Relaxed structures: La3SO3

In La3SO3, every S atom was replaced by Se or Te. Each began in the structure of La3SO3, and the atoms and the lattice relaxed within its symmetry.

La3SO3 (R-3), relaxed in PBEsol (VASP):
{"group": "R-3", "cell": {"a": 6.945, "c": 20.505}, "sites": [["La", "18f", 0.0003, 0.6675, 0.7403], ["O", "18f", 0.0008, 0.6657, 0.2898], ["S", "6c", 0, 0, 0.1667]]}

La3SeO3 (R-3), relaxed in PBEsol (VASP):
{"group": "R-3", "cell": {"a": 6.98, "c": 21.143}, "sites": [["La", "18f", 0.0002, 0.6681, 0.4044], ["O", "18f", 0.0001, 0.333, 0.0421], ["Se", "6c", 0, 0, 0.1666]]}

La3TeO3 (R-3), relaxed in PBEsol (VASP):
{"group": "R-3", "cell": {"a": 7.032, "c": 22.462}, "sites": [["La", "18f", 0.0007, 0.6694, 0.3993], ["O", "18f", 0.0008, 0.6649, 0.6269], ["Te", "6c", 0, 0, 0.1665]]}

La3SeO3 (R-3), held on the lattice of La3SO3, relaxed in r2SCAN (VASP):
{"group": "R-3", "cell": {"a": 7.008, "c": 20.763}, "sites": [["La", "18f", 0.0004, 0.3296, 0.5946], ["O", "18f", 0.0003, 0.3328, 0.7094], ["Se", "6c", 0, 0, 0.1667]]}

La3SeO3 (R-3), held on the lattice of La3SO3, relaxed in PBEsol (VASP):
{"group": "R-3", "cell": {"a": 6.945, "c": 20.506}, "sites": [["La", "18f", 0.0002, 0.6701, 0.5944], ["O", "18f", 0.0002, 0.6656, 0.3764], ["Se", "6c", 0, 0, 0.1667]]}
